Relaxed structures: Rh3NiAl4

In Rh3NiAl4, every Ni atom was replaced by Cu or Ir. Each began in the structure of Rh3NiAl4, and the atoms and the lattice relaxed within its symmetry.

Rh3NiAl4 (P4/mmm), relaxed in PBEsol (our DFT code):
{"group": "P4/mmm", "cell": {"a": 2.96, "c": 11.691}, "sites": [["Al", "2h", 0.5, 0.5, 0.1164], ["Al", "2h", 0.5, 0.5, 0.3718], ["Ni", "1a", 0, 0, 0], ["Rh", "1b", 0, 0, 0.5], ["Rh", "2g", 0, 0, 0.2442]]}

Rh3NiAl4 (P4/mmm), relaxed in AM05 (VASP):
{"group": "P4/mmm", "cell": {"a": 2.956, "c": 11.695}, "sites": [["Al", "2h", 0.5, 0.5, 0.1166], ["Al", "2h", 0.5, 0.5, 0.3718], ["Ni", "1a", 0, 0, 0], ["Rh", "1b", 0, 0, 0.5], ["Rh", "2g", 0, 0, 0.2444]]}

Rh3NiAl4 (P4/mmm), relaxed in MS1 (VASP):
{"group": "P4/mmm", "cell": {"a": 2.972, "c": 11.638}, "sites": [["Al", "2h", 0.5, 0.5, 0.1162], ["Al", "2h", 0.5, 0.5, 0.3716], ["Ni", "1a", 0, 0, 0], ["Rh", "1b", 0, 0, 0.5], ["Rh", "2g", 0, 0, 0.2436]]}

Rh3NiAl4 (P4/mmm), relaxed in MS2 (VASP):
{"group": "P4/mmm", "cell": {"a": 2.971, "c": 11.616}, "sites": [["Al", "2h", 0.5, 0.5, 0.1157], ["Al", "2h", 0.5, 0.5, 0.3715], ["Ni", "1a", 0, 0, 0], ["Rh", "1b", 0, 0, 0.5], ["Rh", "2g", 0, 0, 0.2435]]}

Rh3NiAl4 (P4/mmm), relaxed in HSE06 (our DFT code):
{"group": "P4/mmm", "cell": {"a": 2.969, "c": 11.582}, "sites": [["Al", "2h", 0.5, 0.5, 0.1161], ["Al", "2h", 0.5, 0.5, 0.3715], ["Ni", "1a", 0, 0, 0], ["Rh", "1b", 0, 0, 0.5], ["Rh", "2g", 0, 0, 0.244]]}

Rh3NiAl4 (P4/mmm), relaxed in HISS+SOC (our DFT code):
{"group": "P4/mmm", "cell": {"a": 2.957, "c": 11.547}, "sites": [["Al", "2h", 0.5, 0.5, 0.1157], ["Al", "2h", 0.5, 0.5, 0.3714], ["Ni", "1a", 0, 0, 0], ["Rh", "1b", 0, 0, 0.5], ["Rh", "2g", 0, 0, 0.2442]]}

Rh3CuAl4 (P4/mmm), relaxed in PBEsol (our DFT code):
{"group": "P4/mmm", "cell": {"a": 2.955, "c": 11.971}, "sites": [["Al", "2h", 0.5, 0.5, 0.1233], ["Al", "2h", 0.5, 0.5, 0.374], ["Cu", "1a", 0, 0, 0], ["Rh", "1b", 0, 0, 0.5], ["Rh", "2g", 0, 0, 0.2482]]}

Rh3CuAl4 (P4/mmm), relaxed in MS1 (VASP):
{"group": "P4/mmm", "cell": {"a": 2.959, "c": 11.987}, "sites": [["Al", "2h", 0.5, 0.5, 0.1232], ["Al", "2h", 0.5, 0.5, 0.374], ["Cu", "1a", 0, 0, 0], ["Rh", "1b", 0, 0, 0.5], ["Rh", "2g", 0, 0, 0.2484]]}

Rh3CuAl4 (P4/mmm), relaxed in HSE06 (our DFT code):
{"group": "P4/mmm", "cell": {"a": 2.954, "c": 12.031}, "sites": [["Al", "2h", 0.5, 0.5, 0.1262], ["Al", "2h", 0.5, 0.5, 0.375], ["Cu", "1a", 0, 0, 0], ["Rh", "1b", 0, 0, 0.5], ["Rh", "2g", 0, 0, 0.2497]]}

Rh3IrAl4 (P4/mmm), relaxed in PBEsol (our DFT code):
{"group": "P4/mmm", "cell": {"a": 2.975, "c": 11.917}, "sites": [["Al", "2h", 0.5, 0.5, 0.127], ["Al", "2h", 0.5, 0.5, 0.3756], ["Ir", "1a", 0, 0, 0], ["Rh", "1b", 0, 0, 0.5], ["Rh", "2g", 0, 0, 0.2508]]}

Rh3IrAl4 (P4/mmm), relaxed in AM05 (VASP):
{"group": "P4/mmm", "cell": {"a": 2.972, "c": 11.906}, "sites": [["Al", "2h", 0.5, 0.5, 0.127], ["Al", "2h", 0.5, 0.5, 0.3756], ["Ir", "1a", 0, 0, 0], ["Rh", "1b", 0, 0, 0.5], ["Rh", "2g", 0, 0, 0.2508]]}

Rh3IrAl4 (P4/mmm), relaxed in MS1 (VASP):
{"group": "P4/mmm", "cell": {"a": 2.978, "c": 11.927}, "sites": [["Al", "2h", 0.5, 0.5, 0.1263], ["Al", "2h", 0.5, 0.5, 0.3755], ["Ir", "1a", 0, 0, 0], ["Rh", "1b", 0, 0, 0.5], ["Rh", "2g", 0, 0, 0.2505]]}

Rh3IrAl4 (P4/mmm), relaxed in MS2 (VASP):
{"group": "P4/mmm", "cell": {"a": 2.977, "c": 11.925}, "sites": [["Al", "2h", 0.5, 0.5, 0.1263], ["Al", "2h", 0.5, 0.5, 0.3755], ["Ir", "1a", 0, 0, 0], ["Rh", "1b", 0, 0, 0.5], ["Rh", "2g", 0, 0, 0.2505]]}

Rh3IrAl4 (P4/mmm), relaxed in HSE06 (our DFT code):
{"group": "P4/mmm", "cell": {"a": 2.971, "c": 11.9}, "sites": [["Al", "2h", 0.5, 0.5, 0.127], ["Al", "2h", 0.5, 0.5, 0.3758], ["Ir", "1a", 0, 0, 0], ["Rh", "1b", 0, 0, 0.5], ["Rh", "2g", 0, 0, 0.2509]]}

Rh3IrAl4 (P4/mmm), relaxed in HISS+SOC (our DFT code):
{"group": "P4/mmm", "cell": {"a": 2.96, "c": 11.853}, "sites": [["Al", "2h", 0.5, 0.5, 0.127], ["Al", "2h", 0.5, 0.5, 0.3757], ["Ir", "1a", 0, 0, 0], ["Rh", "1b", 0, 0, 0.5], ["Rh", "2g", 0, 0, 0.2509]]}
